Relaxed structures: CdHgI4

The amount of Te in CdHgI4 was varied, by putting it in place of one I atom (next to 2 Cd) in cells of 24, 12 and 6 atoms. In each cell the atoms and the lattice relaxed.

Te substituting for I (next to 2 Cd) in CdHgI4 (P-4m2), 6.25% Te, relaxed in PBE+D3(BJ) (Quantum ESPRESSO):
24
Lattice="0 8.6697 0 -8.8726 0 0 4.4363 -4.3348 12.3877" pbc="T T T"
I -6.654 0 1.732
I -2.218 0 1.771
I -6.654 4.335 1.761
I -2.218 4.335 1.771
I -4.443 2.122 4.458
I 0.007 2.122 4.458
I -4.443 6.548 4.458
I 0.007 6.548 4.458
Cd -4.402 4.335 6.16
Cd -0.035 4.335 6.16
Cd -4.594 0 6.364
Cd 0.158 0 6.364
I -2.218 0 7.926
I -2.218 4.335 7.942
I 2.218 4.335 7.927
Te 2.218 0 8.212
I -4.45 -2.171 10.548
I 0.014 -2.171 10.548
I -4.45 2.171 10.548
I 0.014 2.171 10.548
Hg -2.218 -2.151 12.312
Hg 2.218 -2.171 12.345
Hg -2.218 2.151 12.312
Hg 2.218 2.171 12.345

Te substituting for I (next to 2 Cd) in CdHgI4 (P-4m2), 12.5% Te, spin-polarized, relaxed in PBE+D3(BJ) (Quantum ESPRESSO):
12
Lattice="-4.4391 4.3281 0 -4.4391 -4.3281 0 0 -4.3281 12.3024" pbc="T T T"
I -2.22 0 1.731
I -6.659 0 1.751
I -4.439 -2.164 4.428
I -4.439 2.164 4.428
Cd -4.268 -4.328 6.242
Cd -4.611 0 6.242
I -6.659 -4.328 7.834
Te -2.22 -4.328 8.121
I -4.439 -6.492 10.443
I -4.439 -2.164 10.443
Hg -6.659 -2.173 12.227
Hg -2.22 -2.156 12.227

Te substituting for I (next to 2 Cd) in CdHgI4 (P-4m2), 25% Te, spin-polarized, relaxed in PBE+D3(BJ) (Quantum ESPRESSO):
6
Lattice="4.1983 0 0 0 4.1131 0 0 0 13.1797" pbc="T T T"
I 2.099 0 1.859
I 0 2.057 4.731
Cd 0 0 6.663
Te 2.099 0 8.546
I 0 2.057 11.216
Hg 2.099 2.057 13.114
